Relaxed structures: CdGa4As4Se

A uniaxial stress strained CdGa4As4Se along [11-20]. Positive strain is tensile. Indices refer to the conventional cell of the ordered crystal (R3m). The atoms and the rest of the lattice relaxed, so that the only stress is the imposed one.

CdGa4As4Se (R3m), relaxed in HSE06 (VASP):
{"group": "R3m", "cell": {"a": 4.049, "c": 50.483}, "sites": [["As", "3a", 0, 0, 0.0516], ["As", "3a", 0, 0, 0.2457], ["As", "3a", 0, 0, 0.4496], ["As", "3a", 0, 0, 0.8477], ["Cd", "3a", 0, 0, 0.0002], ["Ga", "3a", 0, 0, 0.1967], ["Ga", "3a", 0, 0, 0.4007], ["Ga", "3a", 0, 0, 0.5945], ["Ga", "3a", 0, 0, 0.7987], ["Se", "3a", 0, 0, 0.6426]]}

CdGa4As4Se (R3m), relaxed in PBEsol (VASP):
{"group": "R3m", "cell": {"a": 4.038, "c": 50.255}, "sites": [["As", "3a", 0, 0, 0.1524], ["As", "3a", 0, 0, 0.5505], ["As", "3a", 0, 0, 0.7542], ["As", "3a", 0, 0, 0.9486], ["Cd", "3a", 0, 0, 0.9998], ["Ga", "3a", 0, 0, 0.2014], ["Ga", "3a", 0, 0, 0.4054], ["Ga", "3a", 0, 0, 0.5995], ["Ga", "3a", 0, 0, 0.8032], ["Se", "3a", 0, 0, 0.3571]]}

CdGa4As4Se (R3m), +1% uniaxial strain along [11-20], relaxed in HSE06 (VASP):
{"group": "Cm", "cell": {"a": 6.989, "b": 4.09, "c": 16.942, "beta": 97.66}, "sites": [["As", "2a", 0.0512, 0, 0.1548], ["As", "2a", 0.2453, 0, 0.7375], ["As", "2a", 0.347, 0.5, 0.5432], ["As", "2a", 0.4492, 0, 0.349], ["Cd", "2a", 0.0014, 0, 0.0003], ["Ga", "2a", 0.0948, 0.5, 0.7834], ["Ga", "2a", 0.1968, 0, 0.5901], ["Ga", "2a", 0.299, 0.5, 0.3959], ["Ga", "2a", 0.401, 0, 0.2017], ["Se", "2a", 0.1423, 0.5, 0.9281]]}

CdGa4As4Se (R3m), +1% uniaxial strain along [11-20], relaxed in PBEsol (VASP):
{"group": "Cm", "cell": {"a": 6.972, "b": 4.078, "c": 16.873, "beta": 97.67}, "sites": [["As", "2a", 0.051, 0, 0.1543], ["As", "2a", 0.2452, 0, 0.7376], ["As", "2a", 0.3472, 0.5, 0.543], ["As", "2a", 0.4491, 0, 0.3487], ["Cd", "2a", 0.0011, 0, 0.0003], ["Ga", "2a", 0.0948, 0.5, 0.7838], ["Ga", "2a", 0.1971, 0, 0.5902], ["Ga", "2a", 0.299, 0.5, 0.3957], ["Ga", "2a", 0.4009, 0, 0.2013], ["Se", "2a", 0.1425, 0.5, 0.929]]}

CdGa4As4Se (R3m), +1% uniaxial strain along [11-20], relaxed in r2SCAN (VASP):
{"group": "Cm", "cell": {"a": 6.982, "b": 4.084, "c": 16.936, "beta": 97.65}, "sites": [["As", "2a", 0.0516, 0, 0.1551], ["As", "2a", 0.2443, 0, 0.737], ["As", "2a", 0.3477, 0.5, 0.5429], ["As", "2a", 0.4495, 0, 0.3491], ["Cd", "2a", 0.0011, 0, 0.0009], ["Ga", "2a", 0.0937, 0.5, 0.7831], ["Ga", "2a", 0.1976, 0, 0.59], ["Ga", "2a", 0.2992, 0.5, 0.396], ["Ga", "2a", 0.4015, 0, 0.2022], ["Se", "2a", 0.1418, 0.5, 0.9277]]}

CdGa4As4Se (R3m), +2% uniaxial strain along [11-20], relaxed in HSE06 (VASP):
{"group": "Cm", "cell": {"a": 6.974, "b": 4.131, "c": 16.915, "beta": 97.43}, "sites": [["As", "2a", 0.0509, 0, 0.1549], ["As", "2a", 0.2445, 0, 0.7376], ["As", "2a", 0.3467, 0.5, 0.5433], ["As", "2a", 0.4491, 0, 0.3491], ["Cd", "2a", 0.0022, 0, 0.0001], ["Ga", "2a", 0.0947, 0.5, 0.7833], ["Ga", "2a", 0.1972, 0, 0.59], ["Ga", "2a", 0.2995, 0.5, 0.3957], ["Ga", "2a", 0.4013, 0, 0.2016], ["Se", "2a", 0.1418, 0.5, 0.9283]]}

CdGa4As4Se (R3m), +2% uniaxial strain along [11-20], relaxed in PBEsol (VASP):
{"group": "Cm", "cell": {"a": 6.949, "b": 4.118, "c": 16.832, "beta": 97.41}, "sites": [["As", "2a", 0.0507, 0, 0.1544], ["As", "2a", 0.2446, 0, 0.7378], ["As", "2a", 0.3467, 0.5, 0.5432], ["As", "2a", 0.4488, 0, 0.3488], ["Cd", "2a", 0.0021, 0, 0], ["Ga", "2a", 0.095, 0.5, 0.7838], ["Ga", "2a", 0.1974, 0, 0.5901], ["Ga", "2a", 0.2995, 0.5, 0.3956], ["Ga", "2a", 0.4012, 0, 0.2011], ["Se", "2a", 0.142, 0.5, 0.9293]]}

CdGa4As4Se (R3m), +2% uniaxial strain along [11-20], relaxed in r2SCAN (VASP):
{"group": "Cm", "cell": {"a": 6.961, "b": 4.124, "c": 16.897, "beta": 97.39}, "sites": [["As", "2a", 0.0513, 0, 0.1551], ["As", "2a", 0.2436, 0, 0.7372], ["As", "2a", 0.3471, 0.5, 0.5431], ["As", "2a", 0.4492, 0, 0.3492], ["Cd", "2a", 0.0023, 0, 0.0006], ["Ga", "2a", 0.0937, 0.5, 0.7831], ["Ga", "2a", 0.1977, 0, 0.5899], ["Ga", "2a", 0.2996, 0.5, 0.3959], ["Ga", "2a", 0.4018, 0, 0.2019], ["Se", "2a", 0.1416, 0.5, 0.928]]}

CdGa4As4Se (R3m), +3% uniaxial strain along [11-20], relaxed in HSE06 (VASP):
{"group": "Cm", "cell": {"a": 6.956, "b": 4.171, "c": 16.881, "beta": 97.19}, "sites": [["As", "2a", 0.0507, 0, 0.1549], ["As", "2a", 0.2439, 0, 0.7378], ["As", "2a", 0.3464, 0.5, 0.5434], ["As", "2a", 0.4488, 0, 0.3492], ["Cd", "2a", 0.0029, 0, 0.9998], ["Ga", "2a", 0.0948, 0.5, 0.7833], ["Ga", "2a", 0.1975, 0, 0.5899], ["Ga", "2a", 0.2999, 0.5, 0.3956], ["Ga", "2a", 0.4018, 0, 0.2014], ["Se", "2a", 0.1413, 0.5, 0.9285]]}

CdGa4As4Se (R3m), +3% uniaxial strain along [11-20], relaxed in PBEsol (VASP):
{"group": "Cm", "cell": {"a": 6.926, "b": 4.159, "c": 16.792, "beta": 97.14}, "sites": [["As", "2a", 0.0503, 0, 0.1544], ["As", "2a", 0.2439, 0, 0.738], ["As", "2a", 0.3463, 0.5, 0.5433], ["As", "2a", 0.4485, 0, 0.3489], ["Cd", "2a", 0.003, 0, 0.9997], ["Ga", "2a", 0.0951, 0.5, 0.7837], ["Ga", "2a", 0.1978, 0, 0.59], ["Ga", "2a", 0.2999, 0.5, 0.3954], ["Ga", "2a", 0.4016, 0, 0.2009], ["Se", "2a", 0.1415, 0.5, 0.9295]]}

CdGa4As4Se (R3m), +3% uniaxial strain along [11-20], relaxed in r2SCAN (VASP):
{"group": "Cm", "cell": {"a": 6.939, "b": 4.165, "c": 16.857, "beta": 97.12}, "sites": [["As", "2a", 0.0514, 0, 0.1552], ["As", "2a", 0.2428, 0, 0.7374], ["As", "2a", 0.3467, 0.5, 0.5432], ["As", "2a", 0.4487, 0, 0.3493], ["Cd", "2a", 0.0036, 0, 0.0003], ["Ga", "2a", 0.0935, 0.5, 0.783], ["Ga", "2a", 0.1979, 0, 0.5898], ["Ga", "2a", 0.2997, 0.5, 0.3958], ["Ga", "2a", 0.4024, 0, 0.2017], ["Se", "2a", 0.1414, 0.5, 0.9282]]}

CdGa4As4Se (R3m), +3% uniaxial strain along [11-20], other dimensions held, relaxed in HSE06 (VASP):
{"group": "Cm", "cell": {"a": 7.014, "b": 4.171, "c": 16.99, "beta": 97.91}, "sites": [["As", "2a", 0.0489, 0, 0.1548], ["As", "2a", 0.2454, 0, 0.7378], ["As", "2a", 0.3468, 0.5, 0.5434], ["As", "2a", 0.4482, 0, 0.3492], ["Cd", "2a", 0.0033, 0, 0.9998], ["Ga", "2a", 0.0963, 0.5, 0.7834], ["Ga", "2a", 0.198, 0, 0.59], ["Ga", "2a", 0.2993, 0.5, 0.3957], ["Ga", "2a", 0.4, 0, 0.2015], ["Se", "2a", 0.1418, 0.5, 0.9285]]}

CdGa4As4Se (R3m), +3% uniaxial strain along [11-20], other dimensions held, relaxed in PBEsol (VASP):
{"group": "Cm", "cell": {"a": 6.994, "b": 4.159, "c": 16.913, "beta": 97.92}, "sites": [["As", "2a", 0.0489, 0, 0.1543], ["As", "2a", 0.2456, 0, 0.7381], ["As", "2a", 0.3467, 0.5, 0.5433], ["As", "2a", 0.448, 0, 0.3488], ["Cd", "2a", 0.0029, 0, 0.9996], ["Ga", "2a", 0.0967, 0.5, 0.7839], ["Ga", "2a", 0.1981, 0, 0.5901], ["Ga", "2a", 0.2994, 0.5, 0.3955], ["Ga", "2a", 0.4002, 0, 0.2009], ["Se", "2a", 0.1417, 0.5, 0.9295]]}

CdGa4As4Se (R3m), +3% uniaxial strain along [11-20], other dimensions held, relaxed in r2SCAN (VASP):
{"group": "Cm", "cell": {"a": 7.003, "b": 4.165, "c": 16.976, "beta": 97.9}, "sites": [["As", "2a", 0.0496, 0, 0.1551], ["As", "2a", 0.2444, 0, 0.7374], ["As", "2a", 0.3469, 0.5, 0.5432], ["As", "2a", 0.4484, 0, 0.3492], ["Cd", "2a", 0.0036, 0, 0.0002], ["Ga", "2a", 0.0952, 0.5, 0.7832], ["Ga", "2a", 0.1981, 0, 0.5899], ["Ga", "2a", 0.2995, 0.5, 0.3958], ["Ga", "2a", 0.4007, 0, 0.2018], ["Se", "2a", 0.1417, 0.5, 0.9283]]}
